Relaxed structures: InTaO3

Films of InTaO3 were cut with (010), (100) or (110) faces. Each has the bulk's composition, and bare surfaces. Indices refer to the conventional cell of the ordered crystal (C2/m). The in-plane lattice was held at the bulk's, and all atoms relaxed.

InTaO3 (C2/m), relaxed in r2SCAN:
{"group": "C2/m", "cell": {"a": 9.546, "b": 8.369, "c": 8.653, "beta": 100.06}, "sites": [["In", "4g", 0, 0.2196, 0], ["In", "4i", 0.2384, 0.5, 0.2454], ["O", "4i", 0.1206, 0.5, 0.4492], ["O", "4i", 0.125, 0, 0.1138], ["O", "8j", 0.1167, 0.1584, 0.4103], ["O", "8j", 0.1321, 0.3294, 0.7022], ["Ta", "4h", 0, 0.2975, 0.5], ["Ta", "4i", 0.2329, 0, 0.3145]]}

The (010) surface of InTaO3 (C2/m), 8.3 Å film, relaxed in PBEsol:
40
Lattice="8.3274 0.0006 0 -1.6018 9.4629 0 0 0 20.9023" pbc="T T F"
In -0.801 4.731 6.248
O 5.472 1.266 6.635
O 1.254 8.197 6.635
In 2.071 3.559 6.82
In 4.655 5.905 6.82
O 4.256 3.667 6.933
O 2.47 5.797 6.933
Ta 4.164 0 7.144
O 6.883 3.475 8.123
O -0.158 5.988 8.123
Ta 5.278 2.608 8.162
Ta 1.447 6.856 8.162
O 3.355 1.144 8.321
O 3.37 8.32 8.321
O 5.543 1.243 9.581
O 4.397 3.717 9.583
O 2.329 5.747 9.583
O 1.183 8.221 9.581
In -0.801 4.731 10.104
Ta 4.164 0 10.162
Ta 3.363 4.732 10.74
In 0 0 10.799
O 3.13 1.015 11.319
O 1.984 3.489 11.322
O 4.742 5.974 11.322
O 3.596 8.448 11.319
O 4.171 3.588 12.581
O 2.554 5.875 12.581
Ta 2.248 2.124 12.741
Ta 4.477 7.339 12.741
O 0.643 1.257 12.78
O 6.082 8.207 12.78
Ta 3.363 4.732 13.758
O 3.271 1.065 13.97
O 3.455 8.398 13.97
In 5.456 1.173 14.082
In 1.27 8.29 14.082
O 2.054 3.466 14.267
O 4.671 5.998 14.267
In 0 0 14.655

The (010) surface of InTaO3 (C2/m), 8.3 Å film, relaxed in r2SCAN:
40
Lattice="8.6522 -0.0008 0 -1.6659 9.3998 0 0 0 20.9023" pbc="T T F"
In -0.833 4.7 6.262
O 5.64 1.276 6.639
O 1.346 8.123 6.639
In 2.198 3.529 6.769
In 4.788 5.87 6.769
O 4.384 3.654 6.941
O 2.603 5.745 6.941
Ta 4.326 0 7.116
O 7.023 3.524 8.125
O -0.037 5.875 8.125
Ta 5.435 2.617 8.163
Ta 1.551 6.782 8.163
O 3.522 1.131 8.299
O 3.465 8.268 8.299
O 5.695 1.255 9.576
O 4.532 3.702 9.587
O 2.455 5.697 9.587
O 1.291 8.144 9.576
In -0.833 4.7 10.055
Ta 4.326 0 10.156
Ta 3.493 4.7 10.746
In 0 0 10.847
O 3.288 0.997 11.316
O 2.124 3.444 11.326
O 4.863 5.955 11.326
O 3.699 8.402 11.316
O 4.298 3.568 12.604
O 2.689 5.831 12.604
Ta 2.384 2.082 12.739
Ta 4.602 7.317 12.739
O 0.796 1.175 12.777
O 6.191 8.224 12.777
Ta 3.493 4.7 13.787
O 3.436 1.045 13.962
O 3.551 8.354 13.962
In 5.621 1.17 14.133
In 1.366 8.229 14.133
O 2.179 3.423 14.264
O 4.807 5.976 14.264
In 0 0 14.641

The (100) surface of InTaO3 (C2/m), 9.5 Å film, relaxed in PBEsol:
40
Lattice="8.3274 0 0 0 8.2729 0 0 0 22.2109" pbc="T T F"
O 5.036 0 7.477
O 4.493 2.778 7.561
O 4.493 5.494 7.561
In 2.654 0 7.808
O 7.353 1.901 8.05
O 7.353 6.372 8.05
Ta 5.645 1.56 8.535
O 2.2 4.136 8.535
Ta 5.645 6.713 8.535
Ta 4.089 4.136 8.803
In 0.885 2.337 9.195
In 0.885 5.936 9.195
O 3.672 1.336 9.713
O 3.672 6.937 9.713
O 5.995 0 9.838
O 5.544 2.961 9.92
O 5.544 5.312 9.92
O 8.244 4.136 10.182
In 8.179 0 10.771
Ta 4.063 0 10.989
Ta 6.668 4.136 11.222
In 2.553 4.136 11.44
O 2.487 0 12.029
O 5.187 1.175 12.291
O 5.187 7.098 12.291
O 4.736 4.136 12.373
O 7.059 2.8 12.498
O 7.059 5.473 12.498
In 1.519 1.799 13.016
In 1.519 6.474 13.016
Ta 6.642 0 13.408
O 0.204 0 13.676
Ta 5.086 2.576 13.676
Ta 5.086 5.696 13.676
O 3.378 2.236 14.161
O 3.378 6.037 14.161
In 8.077 4.136 14.403
O 6.238 1.358 14.65
O 5.695 4.136 14.734
O 6.238 6.915 14.65

The (110) surface of InTaO3 (C2/m), 12.5 Å film, relaxed in PBEsol:
40
Lattice="8.3274 0.0004 0 -0.8009 6.2847 0 0 0 24.951" pbc="T T F"
O 2.638 1.81 6.705
O 5.279 3.085 7.22
O 6.866 5.608 7.417
O 4.875 0.08 7.668
In 0.48 1.406 7.8
In 1.459 4.598 7.813
Ta 3.938 1.8 7.939
Ta 5.298 4.876 7.925
O 3.367 3.672 8.738
O 2.493 0.925 9.16
O 5.62 4.71 9.761
O 4.663 1.911 10.065
Ta 4.016 3.801 10.681
In 6.752 1.341 10.838
O 3.06 5.42 10.815
Ta 2.961 0.854 11.046
In -0.028 4.341 10.975
O 2.536 2.765 11.419
O 1.364 0.178 11.735
O 5.104 3.692 12.221
O 4.025 0.914 12.73
O -0.562 4.427 13.216
O 6.593 1.84 13.532
Ta 6.168 3.751 13.905
In 0.83 0.264 13.976
In 2.377 3.265 14.113
O 5.268 5.47 14.135
Ta 5.113 0.804 14.27
O 4.466 2.694 14.886
O 2.708 6.18 15.19
O 6.636 3.68 15.791
O 5.762 0.933 16.213
Ta 5.191 2.805 17.012
Ta 3.03 6.014 17.026
In 7.67 0.007 17.138
In 0.322 3.199 17.151
O 4.254 4.525 17.283
O 1.462 5.281 17.534
O 3.85 1.521 17.731
O 6.491 2.795 18.246

The (110) surface of InTaO3 (C2/m), 12.5 Å film, relaxed in r2SCAN:
40
Lattice="8.6522 -0.0006 0 -0.833 6.2926 0 0 0 24.951" pbc="T T F"
O 2.88 1.707 6.646
O 5.468 3.023 7.217
O 7.044 5.554 7.374
In 0.582 1.25 7.631
O 4.231 6.287 7.668
Ta 4.123 1.729 7.911
In 1.703 4.595 7.877
Ta 5.498 4.823 7.897
O 3.521 3.584 8.723
O 2.706 0.872 9.156
O 5.787 4.647 9.735
O 4.886 1.876 10.096
Ta 4.196 3.756 10.675
O 3.209 5.36 10.755
In 6.902 1.255 10.911
Ta 3.155 0.786 11.035
In -0.057 4.352 11.018
O 2.74 2.689 11.424
O 1.588 0.086 11.767
O 5.207 3.768 12.261
O 4.277 0.842 12.69
O 7.896 4.524 13.184
O 6.745 1.921 13.527
In 0.889 0.258 13.933
Ta 6.329 3.824 13.916
In 2.583 3.355 14.04
O 5.442 5.542 14.196
Ta 5.288 0.854 14.276
O 4.598 2.734 14.855
O 2.864 6.255 15.216
O 6.779 3.738 15.795
O 5.964 1.026 16.228
Ta 5.361 2.881 17.04
In 7.782 0.015 17.074
Ta 3.154 6.08 17.054
In 0.25 3.36 17.32
O 4.42 4.616 17.283
O 1.607 5.349 17.577
O 4.017 1.586 17.734
O 6.604 2.903 18.305
